Relaxed structures: LaYBi

In LaYBi, one La atom in 10 was replaced by Sr, Zr or Ce. All runs used one cell of 30 atoms, in which the atoms and the lattice relaxed.

LaYBi (I4/mmm), relaxed in HSE06:
{"group": "I4/mmm", "cell": {"a": 4.552, "c": 17.917}, "sites": [["Bi", "4e", 0, 0, 0.3545], ["La", "4c", 0, 0.5, 0], ["Y", "4e", 0, 0, 0.1789]]}

Sr substituting for La in LaYBi (I4/mmm), 1 in 10, relaxed in r2SCAN:
{"group": "C2/m", "cell": {"a": 14.422, "b": 17.99, "c": 10.195, "beta": 134.96}, "sites": [["Bi", "4h", 0, 0.1477, 0.5], ["Bi", "8j", 0.0993, 0.3527, 0.2983], ["Bi", "8j", 0.2012, 0.1441, 0.0995], ["La", "2b", 0, 0.5, 0], ["La", "4i", 0.0968, 0, 0.7831], ["La", "4i", 0.0984, 0.5, 0.806], ["La", "4i", 0.1862, 0.5, 0.5817], ["La", "4i", 0.1967, 0, 0.5888], ["Sr", "2a", 0, 0, 0], ["Y", "4h", 0, 0.322, 0.5], ["Y", "8j", 0.1004, 0.1782, 0.3003], ["Y", "8j", 0.2006, 0.3203, 0.1008]]}

Sr substituting for La in LaYBi (I4/mmm), 1 in 10, relaxed in PBEsol:
{"group": "C2/m", "cell": {"a": 14.17, "b": 17.801, "c": 10.02, "beta": 134.97}, "sites": [["Bi", "4g", 0, 0.3542, 0], ["Bi", "8j", 0.0994, 0.1453, 0.7987], ["Bi", "8j", 0.2013, 0.3567, 0.5998], ["La", "2c", 0, 0, 0.5], ["La", "4i", 0.1003, 0, 0.3049], ["La", "4i", 0.1003, 0.5, 0.2883], ["La", "4i", 0.1882, 0, 0.0851], ["La", "4i", 0.1972, 0.5, 0.0901], ["Sr", "2d", 0, 0.5, 0.5], ["Y", "4g", 0, 0.1793, 0], ["Y", "8j", 0.1002, 0.3205, 0.7998], ["Y", "8j", 0.2005, 0.1805, 0.6008]]}

Sr substituting for La in LaYBi (I4/mmm), 1 in 10, relaxed in HSE06:
{"group": "C2/m", "cell": {"a": 14.451, "b": 17.871, "c": 10.216, "beta": 134.93}, "sites": [["Bi", "4h", 0, 0.3526, 0.5], ["Bi", "8j", 0.0993, 0.147, 0.9], ["Bi", "8j", 0.2017, 0.3563, 0.3042], ["La", "2a", 0, 0, 0], ["La", "4i", 0.0937, 0.5, 0.4077], ["La", "4i", 0.0972, 0, 0.3875], ["La", "4i", 0.1855, 0, 0.7896], ["La", "4i", 0.1965, 0.5, 0.8053], ["Sr", "2b", 0, 0.5, 0], ["Y", "4h", 0, 0.1778, 0.5], ["Y", "8j", 0.1004, 0.3222, 0.9008], ["Y", "8j", 0.2004, 0.1793, 0.2999]]}

Zr substituting for La in LaYBi (I4/mmm), 1 in 10, relaxed in r2SCAN:
{"group": "C2/m", "cell": {"a": 14.261, "b": 17.932, "c": 10.095, "beta": 134.66}, "sites": [["Bi", "4h", 0, 0.3536, 0.5], ["Bi", "8j", 0.0971, 0.1429, 0.9004], ["Bi", "8j", 0.1986, 0.3533, 0.2994], ["La", "2b", 0, 0.5, 0], ["La", "4i", 0.0896, 0.5, 0.3864], ["La", "4i", 0.1052, 0, 0.398], ["La", "4i", 0.1978, 0, 0.7938], ["La", "4i", 0.205, 0.5, 0.7983], ["Y", "4h", 0, 0.1779, 0.5], ["Y", "8j", 0.1032, 0.3199, 0.9026], ["Y", "8j", 0.1991, 0.1774, 0.2979], ["Zr", "2a", 0, 0, 0]]}

Zr substituting for La in LaYBi (I4/mmm), 1 in 10, relaxed in PBEsol:
{"group": "C2/m", "cell": {"a": 14.014, "b": 17.711, "c": 9.923, "beta": 134.55}, "sites": [["Bi", "4h", 0, 0.3549, 0.5], ["Bi", "8j", 0.0966, 0.141, 0.901], ["Bi", "8j", 0.1979, 0.3547, 0.2982], ["La", "2b", 0, 0.5, 0], ["La", "4i", 0.0906, 0.5, 0.3871], ["La", "4i", 0.1063, 0, 0.4003], ["La", "4i", 0.1988, 0, 0.7962], ["La", "4i", 0.2034, 0.5, 0.796], ["Y", "4h", 0, 0.1784, 0.5], ["Y", "8j", 0.1035, 0.3187, 0.9022], ["Y", "8j", 0.2, 0.1784, 0.2994], ["Zr", "2a", 0, 0, 0]]}

Zr substituting for La in LaYBi (I4/mmm), 1 in 10, relaxed in HSE06:
{"group": "C2/m", "cell": {"a": 14.277, "b": 17.82, "c": 10.107, "beta": 134.65}, "sites": [["Bi", "4g", 0, 0.1459, 0], ["Bi", "8j", 0.097, 0.3573, 0.4006], ["Bi", "8j", 0.1988, 0.146, 0.7997], ["La", "2c", 0, 0, 0.5], ["La", "4i", 0.0878, 0, 0.8845], ["La", "4i", 0.1048, 0.5, 0.8957], ["La", "4i", 0.1962, 0.5, 0.2915], ["La", "4i", 0.2062, 0, 0.299], ["Y", "4g", 0, 0.3222, 0], ["Y", "8j", 0.1033, 0.1797, 0.4029], ["Y", "8j", 0.1991, 0.3226, 0.798], ["Zr", "2d", 0, 0.5, 0.5]]}
